Computed properties of Ta2MoCN2 (P3m1)

Ta2MoCN2 was derived from W2MoCN2 (P3m1; itself made from WN by substitution) by replacing W by Ta.

The DFT code relaxed the cell in PBEsol, with the DFT code's soft PAW datasets, plane waves to 420 eV, Gaussian smearing of 0.1 eV. A copy was also relaxed with the machine-learned potential PET-OMat-S.

Computing times, on virtual CPUs of a shared Intel Xeon (Granite Rapids) server
Method | k-points | One run
PBEsol | 14×14×4 | 35 s on 1 CPU
r2SCAN | 14×14×4 | 38 s on 1 CPU
HSEsol | 8×8×2 | 2.3 min on 1 CPU
PET-OMat-S | n/a | under 1 s on 1 CPU
One run is the wall time to compute the 6-atom cell from scratch, at fixed geometry with those k-points, plus any analysis of its bands, orbitals and charges, which differs between methods.

The formation energy's elemental references include diamond-cubic C. The plasma energy is the unscreened one, from the bands' slopes on the Fermi surface, which was sampled on a fine grid of its own, and not on the k-mesh. It is not the plasmon's energy, which is shifted by transitions between bands. Among metals that have been measured, Drude fits to optical data mostly come within 10% of such values for simple and noble metals. They are up to about 40% lower for transition metals and their compounds, and lower still for strongly correlated ones. The mean over directions is a root mean square, and can be far from the value in any one direction: here the values in the basal plane and along c differ by a factor of up to 1.9. Spin-orbit coupling can matter with Ta: in tests on metals with 5d elements, it lowered the plasma energy by 5% typically and 17% at most. The product ρλ of resistivity and mean free path follows from the Fermi surface alone, which was sampled on a fine grid of its own, and not on the k-mesh. It assumes one mean free path λ for all electrons, and gives neither ρ nor λ by itself. The smaller it is, the less resistivity a thin film's or wire's surfaces add. As a guide to real films it is rough: among metals that have been measured, fits to resistivity against thickness match it for some, and are larger for most, at times tenfold. The mean over directions is a harmonic one, and can be far from the value in any one direction: here the values in the basal plane and along c differ by a factor of up to 4.3. Spin-orbit coupling can matter with Ta: in tests on W and Pt, it raised ρλ by 10 to 25%.

Method | Formation energy (eV/atom) | Volume per atom (Å³) | Drude plasma energy (mean over directions), in eV | Resistivity times mean free path, ρλ (mean over directions), in 10⁻¹⁶ Ω m²
PBEsol | −0.909 | 10.51 | 1.89 | 41.8
PET-OMat-S | −0.816 | 10.81 | n/a | n/a

It has no band gap in PBEsol, and the states at the Fermi level are mainly Ta d and Mo d.

At 0 K, PBEsol finds no imaginary vibration in a supercell of 108 atoms.

The crystal is trigonal, P3m1 (No. 156), with a = 2.917 Å, c = 8.562 Å. Its sites are C 1a (0, 0, 0.676); N 1a (0, 0, 0.997), 1a (0, 0, 0.330); Mo 1b (1/3, 2/3, 0.833); Ta 1b (1/3, 2/3, 0.164), 1b (1/3, 2/3, 0.501).